Relaxed structures: NiCu

Films of NiCu with (110) faces were cut to different thicknesses. Each has the bulk's composition, and bare surfaces. The in-plane lattice was held at the bulk's, and all atoms relaxed.

The (110) surface of NiCu (Pm-3m), 4.0 Å film, spin-polarized, relaxed in PBE (Quantum ESPRESSO):
4
Lattice="2.8326 0 0 0 4.0059 0 0 0 15.0076" pbc="T T F"
Cu 0 2.003 6.271
Ni 1.416 0 6.739
Ni 1.416 2.003 8.269
Cu 0 0 8.736

The (110) surface of NiCu (Pm-3m), 6.0 Å film, spin-polarized, relaxed in PBE (Quantum ESPRESSO):
6
Lattice="2.8326 0 0 0 4.0059 0 0 0 17.0152" pbc="T T F"
Cu 0 2.003 6.481
Ni 1.416 0 6.564
Cu 0 0 8.508
Ni 1.416 2.003 8.508
Ni 1.416 0 10.451
Cu 0 2.003 10.534

The (110) surface of NiCu (Pm-3m), 8.0 Å film, spin-polarized, relaxed in PBE (Quantum ESPRESSO):
8
Lattice="2.8326 0 0 0 4.0059 0 0 0 19.0228" pbc="T T F"
Cu 0 2.003 6.282
Ni 1.416 0 6.688
Ni 1.416 2.003 8.277
Cu 0 0 8.694
Cu 0 2.003 10.328
Ni 1.416 0 10.746
Ni 1.416 2.003 12.335
Cu 0 0 12.741

The (110) surface of NiCu (Pm-3m), 10.0 Å film, spin-polarized, relaxed in PBE (Quantum ESPRESSO):
10
Lattice="2.8326 0 0 0 4.0059 0 0 0 21.0304" pbc="T T F"
Cu 0 2.003 6.449
Ni 1.416 0 6.596
Cu 0 0 8.546
Ni 1.416 2.003 8.464
Ni 1.416 0 10.515
Cu 0 2.003 10.515
Cu 0 0 12.485
Ni 1.416 2.003 12.566
Ni 1.416 0 14.434
Cu 0 2.003 14.581
